Relaxed structures: NiBiIn4

In NiBiIn4, a fraction x of the Ni atoms was replaced by Cu. Every composition used one cell of 12 atoms with 2 of these sites, and the atoms and the lattice relaxed.

NiBiIn4 (P4/mmm), relaxed in optPBE-vdW (VASP):
{"group": "P4/mmm", "cell": {"a": 4.529, "c": 7.846}, "sites": [["Bi", "1d", 0.5, 0.5, 0.5], ["In", "4i", 0, 0.5, 0.1992], ["Ni", "1a", 0, 0, 0]]}

NiBiIn4 (P4/mmm), relaxed in WC (SIESTA):
{"group": "P4/mmm", "cell": {"a": 4.409, "c": 7.726}, "sites": [["Bi", "1d", 0.5, 0.5, 0.5], ["In", "4i", 0, 0.5, 0.1979], ["Ni", "1a", 0, 0, 0]]}

CuNiBi2In8 (I4/mmm), relaxed in PBEsol (our DFT code):
{"group": "I4/mmm", "cell": {"a": 6.265, "c": 15.444}, "sites": [["Bi", "4d", 0, 0.5, 0.25], ["Cu", "2a", 0, 0, 0], ["In", "16m", 0.2469, 0.2469, 0.4], ["Ni", "2b", 0, 0, 0.5]]}

CuNiBi2In8 (I4/mmm), relaxed in optPBE-vdW (VASP):
{"group": "I4/mmm", "cell": {"a": 6.479, "c": 15.694}, "sites": [["Bi", "4d", 0, 0.5, 0.25], ["Cu", "2a", 0, 0, 0], ["In", "16m", 0.2461, 0.2461, 0.3991], ["Ni", "2b", 0, 0, 0.5]]}

CuNiBi2In8 (I4/mmm), relaxed in r2SCAN+rVV10 (our DFT code):
{"group": "I4/mmm", "cell": {"a": 6.273, "c": 15.458}, "sites": [["Bi", "4d", 0, 0.5, 0.25], ["Cu", "2a", 0, 0, 0], ["In", "16m", 0.2469, 0.2469, 0.4001], ["Ni", "2b", 0, 0, 0.5]]}

CuNiBi2In8 (I4/mmm), relaxed in HSE06 (our DFT code):
{"group": "I4/mmm", "cell": {"a": 6.35, "c": 15.486}, "sites": [["Bi", "4d", 0, 0.5, 0.25], ["Cu", "2a", 0, 0, 0], ["In", "16m", 0.2459, 0.2459, 0.3996], ["Ni", "2b", 0, 0, 0.5]]}

CuNiBi2In8 (I4/mmm), relaxed in WC (SIESTA):
{"group": "I4/mmm", "cell": {"a": 6.29, "c": 15.495}, "sites": [["Bi", "4d", 0, 0.5, 0.25], ["Cu", "2a", 0, 0, 0], ["In", "16m", 0.2468, 0.2468, 0.3998], ["Ni", "2b", 0, 0, 0.5]]}

CuBiIn4 (P4/mmm), relaxed in r2SCAN (our DFT code):
{"group": "P4/mmm", "cell": {"a": 4.498, "c": 7.812}, "sites": [["Bi", "1d", 0.5, 0.5, 0.5], ["Cu", "1a", 0, 0, 0], ["In", "4i", 0, 0.5, 0.2028]]}

CuBiIn4 (P4/mmm), relaxed in PBEsol (our DFT code):
{"group": "P4/mmm", "cell": {"a": 4.459, "c": 7.768}, "sites": [["Bi", "1d", 0.5, 0.5, 0.5], ["Cu", "1a", 0, 0, 0], ["In", "4i", 0, 0.5, 0.203]]}

CuBiIn4 (P4/mmm), relaxed in optPBE-vdW (VASP):
{"group": "P4/mmm", "cell": {"a": 4.645, "c": 7.851}, "sites": [["Bi", "1d", 0.5, 0.5, 0.5], ["Cu", "1a", 0, 0, 0], ["In", "4i", 0, 0.5, 0.2063]]}

CuBiIn4 (P4/mmm), relaxed in HSE06 (our DFT code):
{"group": "P4/mmm", "cell": {"a": 4.533, "c": 7.806}, "sites": [["Bi", "1d", 0.5, 0.5, 0.5], ["Cu", "1a", 0, 0, 0], ["In", "4i", 0, 0.5, 0.205]]}

CuBiIn4 (P4/mmm), relaxed in WC (SIESTA):
{"group": "P4/mmm", "cell": {"a": 4.486, "c": 7.781}, "sites": [["Bi", "1d", 0.5, 0.5, 0.5], ["Cu", "1a", 0, 0, 0], ["In", "4i", 0, 0.5, 0.2035]]}
